Relaxed structures from a DFT study of 3C-SiC (F-43m) with Sn on 1.56% of the C sites (7.6×10²⁰ cm⁻³); periodic array of neutral dopants, at the undoped r2SCAN lattice

They can include metastable forms, forms that only their symmetry keeps from distorting, and reference structures, such as a clean host or a free molecule. Many lattices were held, and may come from another functional.

A doped cell (63 C, 64 Si and 1 Sn atoms), relaxed in r2SCAN on the undoped crystal's lattice:
128
Lattice="0 8.7134 8.7134 8.7134 0 8.7134 8.7134 8.7134 0" pbc="T T T"
Si 4.357 4.356 0.002
C 3.27 3.271 1.092
C 5.443 5.443 1.092
C 1.092 1.161 1.161
C 7.552 7.621 1.161
Si 0.001 2.212 2.212
Si 4.358 2.179 2.179
Si 2.18 4.356 2.179
Si 6.534 4.356 2.179
Si 4.357 6.533 2.179
Si 8.711 6.532 2.19
Si 6.501 8.712 2.212
Si 10.894 8.716 2.19
C 3.27 1.092 3.271
C 1.095 3.268 3.268
C 5.446 3.268 3.268
C 3.27 5.443 3.264
C 7.621 5.443 3.271
C 5.446 7.618 3.268
C 9.803 7.624 3.268
C 7.62 9.807 3.273
Si 0.001 4.323 4.323
Si 4.391 8.712 4.323
Si 4.357 0.002 4.356
Si 2.18 2.179 4.356
Si 6.534 2.179 4.356
Si 4.358 4.356 4.356
Si 8.711 4.356 4.356
Si 6.535 6.533 4.356
Si 8.712 8.715 4.358
Si 6.535 10.892 4.356
C 5.443 1.092 5.443
C 3.27 3.264 5.443
C 7.621 3.271 5.443
C 1.092 5.374 5.374
C 5.449 5.443 5.443
C 9.802 5.445 5.445
C 3.339 7.621 5.374
C 7.624 7.624 5.445
C 11.981 7.625 5.445
C 5.451 9.807 5.442
C 9.803 9.803 5.445
C 7.62 11.976 5.442
Si 4.357 2.179 6.533
Si 8.711 2.19 6.532
Si 6.535 4.356 6.533
Si 4.368 6.532 6.532
Si 8.713 6.535 6.535
Si 6.536 8.715 6.533
Si 10.892 8.714 6.535
Si 15.237 8.716 6.532
Si 4.391 10.926 6.536
Si 8.712 10.891 6.533
Si 6.501 13.036 6.536
Si 10.894 13.059 6.532
C 7.552 1.161 7.621
C 5.446 3.268 7.618
C 9.803 3.268 7.624
C 3.339 5.374 7.621
C 7.624 5.445 7.624
C 11.981 5.445 7.625
Sn 1.089 7.624 7.624
C 5.446 7.624 7.624
C 9.803 7.624 7.624
C 14.159 7.624 7.624
C 7.624 9.803 7.625
C 11.981 9.803 7.624
C 3.339 9.874 7.627
C 5.446 11.981 7.63
C 9.803 11.98 7.624
C 7.552 14.087 7.627
Si 6.501 2.212 8.712
Si 10.894 2.19 8.716
Si 4.391 4.323 8.712
Si 8.712 4.358 8.715
Si 6.536 6.533 8.715
Si 10.892 6.535 8.714
Si 15.237 6.532 8.716
Si 4.368 8.716 8.716
Si 8.713 8.714 8.714
Si 13.069 8.715 8.715
Si 6.535 10.892 8.715
Si 10.893 10.891 8.715
Si 8.711 13.059 8.716
Si 17.205 8.935 8.935
Si 11.113 15.027 8.935
C 7.62 3.273 9.807
C 5.451 5.442 9.807
C 9.803 5.445 9.803
C 7.624 7.625 9.803
C 11.981 7.624 9.803
C 5.449 9.805 9.805
C 9.802 9.803 9.803
C 14.154 9.807 9.807
C 7.621 11.978 9.805
C 11.985 11.976 9.807
C 3.339 7.627 9.874
C 9.799 14.087 9.874
Si 6.535 4.356 10.892
Si 4.391 6.536 10.926
Si 8.712 6.533 10.891
Si 6.535 8.715 10.892
Si 10.893 8.715 10.891
Si 8.711 10.892 10.892
Si 13.07 10.892 10.892
Si 10.891 13.036 10.926
C 7.62 5.442 11.976
C 5.446 7.63 11.981
C 9.803 7.624 11.98
C 7.621 9.805 11.978
C 11.985 9.807 11.976
C 9.797 11.981 11.981
C 14.159 11.981 11.981
C 11.985 14.155 11.986
Si 6.501 6.536 13.036
Si 10.891 10.926 13.036
Si 10.894 6.532 13.059
Si 8.711 8.716 13.059
Si 13.07 13.07 13.07
Si 10.893 15.247 13.071
C 7.552 7.627 14.087
C 9.799 9.874 14.087
C 11.985 11.986 14.155
C 14.154 14.155 14.155
Si 11.113 8.935 15.027
Si 17.205 15.027 15.027
Si 10.893 13.071 15.247
Si 13.069 15.247 15.247
